Relaxed structures: MgSe

One point defect at a time was put into MgSe: Mg vacancy; Se vacancy; Cu interstitial. The perfect cell has 32 atoms. Its lattice was held, and the atoms relaxed.

A neutral Mg vacancy in MgSe (Fm-3m), 32-atom cell, relaxed in r2SCAN (VASP):
{"group": "Im-3m", "cell": {"a": 10.928}, "sites": [["Mg", "6b", 0, 0, 0.5], ["Mg", "24h", 0, 0.2465, 0.2465], ["Se", "8c", 0.25, 0.25, 0.25], ["Se", "12d", 0, 0.25, 0.5], ["Se", "12e", 0, 0, 0.2558]]}

A neutral Mg vacancy in MgSe (Fm-3m), 32-atom cell, relaxed in PBEsol (Quantum ESPRESSO):
{"group": "Im-3m", "cell": {"a": 10.897}, "sites": [["Mg", "6b", 0, 0, 0.5], ["Mg", "24h", 0, 0.2468, 0.2468], ["Se", "8c", 0.25, 0.25, 0.25], ["Se", "12d", 0, 0.25, 0.5], ["Se", "12e", 0, 0, 0.2549]]}

A neutral Mg vacancy in MgSe (Fm-3m), 32-atom cell, relaxed in LDA (SIESTA):
{"group": "Im-3m", "cell": {"a": 10.857}, "sites": [["Mg", "6b", 0, 0, 0.5], ["Mg", "24h", 0, 0.2467, 0.2467], ["Se", "8c", 0.25, 0.25, 0.25], ["Se", "12d", 0, 0.25, 0.5], ["Se", "12e", 0, 0, 0.254]]}

A neutral Se vacancy in MgSe (Fm-3m), 32-atom cell, relaxed in r2SCAN (VASP):
{"group": "R3m", "cell": {"a": 15.455, "c": 9.464}, "sites": [["Mg", "3a", 0, 0, 0.9974], ["Mg", "9b", 0.0001, 0.5, 0.9972], ["Mg", "9b", 0.0826, 0.1651, 0.6626], ["Mg", "9b", 0.1567, 0.0784, 0.3405], ["Mg", "18c", 0.0834, 0.4166, 0.6649], ["Se", "9b", 0.083, 0.166, 0.1654], ["Se", "9b", 0.1655, 0.0828, 0.8284], ["Se", "9b", 0.1671, 0.3341, 0.8323], ["Se", "18c", 0.0003, 0.2487, 0.4978]]}

A neutral Se vacancy in MgSe (Fm-3m), 32-atom cell, relaxed in PBEsol (Quantum ESPRESSO):
{"group": "R3m", "cell": {"a": 15.411, "c": 9.437}, "sites": [["Mg", "3a", 0, 0, 0.9973], ["Mg", "9b", 0.0001, 0.5001, 0.9969], ["Mg", "9b", 0.0827, 0.1655, 0.6628], ["Mg", "9b", 0.1558, 0.0779, 0.3413], ["Mg", "18c", 0.0834, 0.4165, 0.6648], ["Se", "9b", 0.083, 0.1661, 0.165], ["Se", "9b", 0.1656, 0.0828, 0.8283], ["Se", "9b", 0.1673, 0.3345, 0.8328], ["Se", "18c", 0.0003, 0.2488, 0.4977]]}

A neutral Se vacancy in MgSe (Fm-3m), 32-atom cell, relaxed in LDA (SIESTA):
{"group": "R3m", "cell": {"a": 15.353, "c": 9.402}, "sites": [["Mg", "3a", 0, 0, 0.9945], ["Mg", "9b", 0.0004, 0.5002, 0.993], ["Mg", "9b", 0.0864, 0.1729, 0.6684], ["Mg", "9b", 0.1458, 0.0729, 0.3485], ["Mg", "18c", 0.0837, 0.4162, 0.6645], ["Se", "9b", 0.0832, 0.1665, 0.161], ["Se", "9b", 0.1655, 0.0828, 0.8247], ["Se", "9b", 0.1686, 0.3373, 0.8359], ["Se", "18c", 0.0012, 0.2489, 0.4962]]}

A neutral Cu interstitial in MgSe (Fm-3m), 32-atom cell, relaxed in r2SCAN (VASP):
{"group": "I-43m", "cell": {"a": 10.928}, "sites": [["Cu", "2a", 0, 0, 0], ["Mg", "8c", 0.1385, 0.1385, 0.8615], ["Mg", "24g", 0.1231, 0.1231, 0.3753], ["Se", "8c", 0.1275, 0.1275, 0.1275], ["Se", "24g", 0.1223, 0.3742, 0.3742]]}

A neutral Cu interstitial in MgSe (Fm-3m), 32-atom cell, relaxed in PBEsol (Quantum ESPRESSO):
{"group": "I-43m", "cell": {"a": 10.897}, "sites": [["Cu", "2a", 0, 0, 0], ["Mg", "8c", 0.1383, 0.1383, 0.8617], ["Mg", "24g", 0.123, 0.123, 0.3751], ["Se", "8c", 0.1275, 0.1275, 0.1275], ["Se", "24g", 0.122, 0.3741, 0.3741]]}

A neutral Cu interstitial in MgSe (Fm-3m), 32-atom cell, relaxed in LDA (SIESTA):
{"group": "I-43m", "cell": {"a": 10.857}, "sites": [["Cu", "2a", 0, 0, 0], ["Mg", "8c", 0.1377, 0.1377, 0.8623], ["Mg", "24g", 0.1229, 0.1229, 0.3754], ["Se", "8c", 0.1281, 0.1281, 0.1281], ["Se", "24g", 0.1221, 0.3741, 0.3741]]}
